VCo3Ni2SiGe2 (Pm)

This crystal was modelled from VPd3Ni2Si3 (Amm2; itself made from PdNiSi by substitution) by replacing 66.7% of the Si by Ge in an ordered pattern, then replacing Pd by Co.

The geometry is from PBEsol (VASP, 500 eV cutoff) under symmetry constraints. Values from the machine-learned potential MACE-MPA-0 follow a separate relaxation.

Computing times, on virtual CPUs of a shared server
Method | k-points | One run
PBEsol (VASP) | 8×5×6 | 2.4 min on 2 CPUs
rSCAN (VASP) | 8×5×6 | 5.9 min on 2 CPUs
MACE-MPA-0 | n/a | under 1 s on 1 CPU
One run is the wall time to compute the 9-atom cell from scratch, at fixed geometry with those k-points, plus any analysis of its bands, orbitals and charges, which differs between methods.

The cell's proportions changed by 59% as it relaxed. The density of states is a broadened average over interpolated bands, and can be 20% or more from the value at the Fermi level itself. The properties listed below are for a state with no moment on Co or Ni.

The crystal is monoclinic (Pm). Its primitive cell in POSCAR format:
VCo3Ni2SiGe2
1.0
2.6671 0 0
0 -3.6397 -6.4848
0 6.4101 0.6472
Ge Si V Ni Co
2 1 1 2 3
Direct
0 0.6948 0.324
0.5 0.0537 0.0132
0 0.2853 0.6564
0 0.7 0.7188
0 0.3258 0.0342
0 0.9686 0.2454
0.5 0.5886 0.9449
0.5 0.005 0.624
0.5 0.3781 0.4391

Formation energy (eV/atom): PBEsol gives −0.293, MACE-MPA-0 gives −0.262
Volume per atom (Å³): PBEsol gives 11.62, MACE-MPA-0 gives 11.93
Bulk modulus (GPa): MACE-MPA-0 gives 178
Density of states at E_F (states/eV per atom): PBEsol gives 0.90

It has no band gap in PBEsol, and the states at the Fermi level are mainly Co d and V d.

At 0 K, MACE-MPA-0 finds no imaginary vibration in a supercell of 72 atoms.